Relaxed structures: ZrBeSi

Films of ZrBeSi with (11-20) faces were cut to different thicknesses. Each has the bulk's composition, and bare surfaces. Indices refer to the conventional cell of the ordered crystal (P63/mmc). The in-plane lattice was held at the bulk's, and all atoms relaxed.

The (11-20) surface of ZrBeSi (P63/mmc), 3.7 Å film, relaxed in PBEsol (VASP):
12
Lattice="7.1579 0 0 0 6.4348 0 0 0 14.8561" pbc="T T F"
Be 5.368 1.08 6.441
Si 1.789 1.194 6.424
Si 5.368 5.241 6.424
Be 1.789 5.355 6.441
Zr 0 3.217 6.847
Zr 3.579 3.217 6.847
Zr 0 0 8.009
Zr 3.579 0 8.009
Si 5.368 2.024 8.432
Be 1.789 2.137 8.415
Be 5.368 4.297 8.415
Si 1.789 4.411 8.432

The (11-20) surface of ZrBeSi (P63/mmc), 5.6 Å film, relaxed in PBEsol (VASP):
18
Lattice="7.1579 0 0 0 6.4348 0 0 0 16.7122" pbc="T T F"
Si 1.789 1.148 6.405
Si 5.368 5.287 6.405
Be 5.368 1.068 6.49
Be 1.789 5.367 6.49
Zr 0 3.217 6.621
Zr 3.579 3.217 6.621
Zr 0 0 8.356
Zr 3.579 0 8.356
Be 1.789 2.108 8.356
Si 5.368 2.151 8.356
Si 1.789 4.283 8.356
Be 5.368 4.326 8.356
Zr 0 3.217 10.092
Zr 3.579 3.217 10.092
Be 5.368 1.068 10.222
Be 1.789 5.367 10.222
Si 1.789 1.148 10.307
Si 5.368 5.287 10.307

The (11-20) surface of ZrBeSi (P63/mmc), 7.4 Å film, relaxed in PBEsol (VASP):
24
Lattice="7.1579 0 0 0 6.4348 0 0 0 18.5683" pbc="T T F"
Si 1.789 1.153 6.39
Si 5.368 5.281 6.39
Be 5.368 1.081 6.454
Be 1.789 5.354 6.454
Zr 0 3.217 6.634
Zr 3.579 3.217 6.634
Zr 0 0 8.307
Zr 3.579 0 8.307
Be 1.789 2.12 8.352
Si 5.368 2.156 8.353
Si 1.789 4.279 8.353
Be 5.368 4.315 8.352
Si 1.789 1.061 10.215
Be 5.368 1.098 10.216
Be 1.789 5.337 10.216
Si 5.368 5.373 10.215
Zr 0 3.217 10.261
Zr 3.579 3.217 10.261
Zr 0 0 11.934
Zr 3.579 0 11.934
Be 1.789 2.137 12.114
Be 5.368 4.298 12.114
Si 5.368 2.064 12.178
Si 1.789 4.371 12.178

The (11-20) surface of ZrBeSi (P63/mmc), 9.3 Å film, relaxed in PBEsol (VASP):
30
Lattice="7.1579 0 0 0 6.4348 0 0 0 20.4244" pbc="T T F"
Be 5.368 1.086 6.446
Si 1.789 1.155 6.406
Be 1.789 5.349 6.446
Si 5.368 5.28 6.406
Zr 0 3.217 6.648
Zr 3.579 3.217 6.648
Zr 0 0 8.286
Zr 3.579 0 8.286
Si 5.368 2.143 8.336
Si 1.789 4.292 8.336
Be 1.789 2.129 8.352
Be 5.368 4.306 8.352
Si 1.789 1.06 10.212
Be 5.368 1.08 10.212
Zr 0 3.217 10.212
Zr 3.579 3.217 10.212
Be 1.789 5.355 10.212
Si 5.368 5.375 10.212
Zr 0 0 12.138
Zr 3.579 0 12.138
Be 1.789 2.129 12.072
Si 5.368 2.143 12.088
Si 1.789 4.292 12.088
Be 5.368 4.306 12.072
Zr 0 3.217 13.777
Zr 3.579 3.217 13.777
Be 5.368 1.086 13.978
Si 1.789 1.155 14.019
Be 1.789 5.349 13.978
Si 5.368 5.28 14.019
